Relaxed structures: HfZrPd4In2

One point defect at a time was put into HfZrPd4In2: Pd vacancy (next to 3 Hf, 3 In, 4 Pd and 1 Zr); Zr interstitial. The perfect cell has 32 atoms. Its lattice was held, and the atoms relaxed.

A neutral Pd vacancy (next to 3 Hf, 3 In, 4 Pd and 1 Zr) in HfZrPd4In2 (P-6m2), 32-atom cell, relaxed in r2SCAN:
{"group": "P-6m2", "cell": {"a": 8.969, "c": 8.474}, "sites": [["Hf", "1c", "1/3", "2/3", 0], ["Hf", "3j", 0.2906, 0.1453, 0], ["In", "2g", 0, 0, 0.2907], ["In", "6n", 0.5166, 0.0332, 0.2083], ["Pd", "1e", "2/3", "1/3", 0], ["Pd", "2h", "1/3", "2/3", 0.3336], ["Pd", "6n", 0.1682, 0.3365, 0.1656], ["Pd", "6n", 0.3376, 0.1688, 0.3393], ["Zr", "1f", "2/3", "1/3", 0.5], ["Zr", "3k", 0.1786, 0.3571, 0.5]]}

A neutral Pd vacancy (next to 3 Hf, 3 In, 4 Pd and 1 Zr) in HfZrPd4In2 (P-6m2), 32-atom cell, relaxed in PBEsol:
{"group": "P3m1", "cell": {"a": 8.926, "c": 8.385}, "sites": [["Hf", "1a", 0, 0, 0.0052], ["Hf", "3d", 0.0441, 0.5221, 0.0052], ["In", "1b", "1/3", "2/3", 0.2961], ["In", "1b", "1/3", "2/3", 0.7142], ["In", "3d", 0.3669, 0.1834, 0.7966], ["In", "3d", 0.367, 0.1835, 0.2136], ["Pd", "1a", 0, 0, 0.3386], ["Pd", "1a", 0, 0, 0.6718], ["Pd", "1c", "2/3", "1/3", 0.005], ["Pd", "3d", 0.1648, 0.3296, 0.1712], ["Pd", "3d", 0.1648, 0.3296, 0.8392], ["Pd", "3d", 0.5018, 0.0036, 0.3443], ["Pd", "3d", 0.5018, 0.0036, 0.6661], ["Zr", "1c", "2/3", "1/3", 0.5052], ["Zr", "3d", 0.1548, 0.3096, 0.5052]]}

A neutral Zr interstitial in HfZrPd4In2 (P-6m2), 32-atom cell, relaxed in r2SCAN:
{"group": "Amm2", "cell": {"a": 8.474, "b": 8.969, "c": 15.535}, "sites": [["Hf", "2a", 0, 0, 0.5016], ["Hf", "2a", 0, 0, 0.9846], ["Hf", "4d", 0, 0.2245, 0.7599], ["In", "4c", 0.2537, 0, 0.6657], ["In", "4c", 0.3329, 0, 0.1682], ["In", "8f", 0.2534, 0.2462, 0.4194], ["Pd", "4c", 0.1602, 0, 0.3302], ["Pd", "4c", 0.1647, 0, 0.8349], ["Pd", "4c", 0.3343, 0, 0.5015], ["Pd", "4c", 0.3348, 0, 0.9977], ["Pd", "8f", 0.1602, 0.243, 0.0872], ["Pd", "8f", 0.3348, 0.2443, 0.7534], ["Zr", "2a", 0, 0, 0.1683], ["Zr", "2b", 0.5, 0, 0.3433], ["Zr", "2b", 0.5, 0, 0.8349], ["Zr", "4e", 0.5, 0.2374, 0.5806]]}

A neutral Zr interstitial in HfZrPd4In2 (P-6m2), 32-atom cell, relaxed in PBEsol:
{"group": "Amm2", "cell": {"a": 8.385, "b": 8.926, "c": 15.46}, "sites": [["Hf", "2a", 0, 0, 0.5147], ["Hf", "2a", 0, 0, 0.9983], ["Hf", "4d", 0, 0.2252, 0.7405], ["In", "4c", 0.2544, 0, 0.8342], ["In", "4c", 0.3333, 0, 0.3318], ["In", "8f", 0.2535, 0.2464, 0.0806], ["Pd", "4c", 0.1608, 0, 0.1699], ["Pd", "4c", 0.1652, 0, 0.6651], ["Pd", "4c", 0.3343, 0, 0.9985], ["Pd", "4c", 0.3348, 0, 0.5021], ["Pd", "8f", 0.1608, 0.2429, 0.4127], ["Pd", "8f", 0.3348, 0.2446, 0.7466], ["Zr", "2a", 0, 0, 0.3316], ["Zr", "2b", 0.5, 0, 0.1567], ["Zr", "2b", 0.5, 0, 0.6651], ["Zr", "4e", 0.5, 0.2375, 0.9195]]}
